Relaxed structures: BaSrHfSnO6

Biaxial strain was applied to BaSrHfSnO6 in the (001) plane. Positive strain is tensile. The atoms and the rest of the lattice relaxed, so that the only stress is the imposed one.

BaSrHfSnO6 (P42/mmc), -1.5% biaxial strain in the (001) plane, relaxed in PBEsol (VASP):
{"group": "P4_2/mmc", "cell": {"a": 5.716, "c": 8.325}, "sites": [["Ba", "2d", 0, 0.5, 0.5], ["Hf", "2f", 0.5, 0.5, 0.25], ["O", "2a", 0, 0, 0], ["O", "2b", 0.5, 0.5, 0], ["O", "8n", 0.2498, 0.2498, 0.25], ["Sn", "2e", 0, 0, 0.25], ["Sr", "2c", 0, 0.5, 0]]}

BaSrHfSnO6 (P42/mmc), -3% biaxial strain in the (001) plane, relaxed in PBEsol (VASP):
{"group": "P4_2/mmc", "cell": {"a": 5.629, "c": 8.4}, "sites": [["Ba", "2d", 0, 0.5, 0.5], ["Hf", "2f", 0.5, 0.5, 0.25], ["O", "2a", 0, 0, 0], ["O", "2b", 0.5, 0.5, 0], ["O", "8n", 0.2495, 0.2495, 0.25], ["Sn", "2e", 0, 0, 0.25], ["Sr", "2c", 0, 0.5, 0]]}

BaSrHfSnO6 (P42/mmc), -4.5% biaxial strain in the (001) plane, relaxed in PBEsol (VASP):
{"group": "P4_2/mmc", "cell": {"a": 5.542, "c": 8.482}, "sites": [["Ba", "2d", 0, 0.5, 0.5], ["Hf", "2f", 0.5, 0.5, 0.25], ["O", "2a", 0, 0, 0], ["O", "2b", 0.5, 0.5, 0], ["O", "8n", 0.2493, 0.2493, 0.25], ["Sn", "2e", 0, 0, 0.25], ["Sr", "2c", 0, 0.5, 0]]}

BaSrHfSnO6 (P42/mmc), -4.5% biaxial strain in the (001) plane, other dimensions held, relaxed in PBEsol (VASP):
{"group": "P4_2/mmc", "cell": {"a": 5.542, "c": 8.257}, "sites": [["Ba", "2d", 0, 0.5, 0.5], ["Hf", "2f", 0.5, 0.5, 0.25], ["O", "2a", 0, 0, 0], ["O", "2b", 0.5, 0.5, 0], ["O", "8n", 0.2493, 0.2493, 0.25], ["Sn", "2e", 0, 0, 0.25], ["Sr", "2c", 0, 0.5, 0]]}
